Trigonal AgCu5Sn6 from first principles

This crystal was built from CoCu5Sn6 (R-3; itself made from SnCu by substitution) by replacing Co by Ag.

We optimised the atoms and lattice with plane-wave PBE in Quantum ESPRESSO, keeping the symmetry. For comparison we relaxed it with the machine-learned potential PET-OMat-S.

Computing times, on virtual CPUs of a shared server
Method | k-points | One run
PBE (Quantum ESPRESSO) | 5×5×5 | 2.9 min on 16 CPUs
r2SCAN (GPAW) | 5×5×5 | not given
PET-OMat-S | n/a | under 1 s on 1 CPU
One run is the wall time to compute the 12-atom cell from scratch, at fixed geometry with those k-points, plus any analysis of its bands, orbitals and charges, which differs between methods.

The density of states is a broadened average over interpolated bands, and can be 20% or more from the value at the Fermi level itself.

Property | PBE | PET-OMat-S
Formation energy (eV/atom) | −0.001 | −0.002
Volume per atom (Å³) | 20.04 | 20.28
Bulk modulus (GPa) | n/a | 65
Density of states within 0.4 eV of E_F (states/eV per atom) | 0.36 | n/a

It has no band gap in PBE.

At 0 K, PET-OMat-S finds no imaginary vibration at the zone centre.

data_AgCu5Sn6
_symmetry_space_group_name_H-M 'R-3'
_symmetry_Int_Tables_number 148
_cell_length_a 7.325
_cell_length_b 7.325
_cell_length_c 15.529
_cell_angle_alpha 90
_cell_angle_beta 90
_cell_angle_gamma 120
loop_
_atom_site_label
_atom_site_fract_x
_atom_site_fract_y
_atom_site_fract_z
Ag1 0 0 0.5
Cu1 0 0 0.3306
Cu2 0 0 0
Cu3 0 0 0.166
Sn1 0.3331 0.0097 0.2536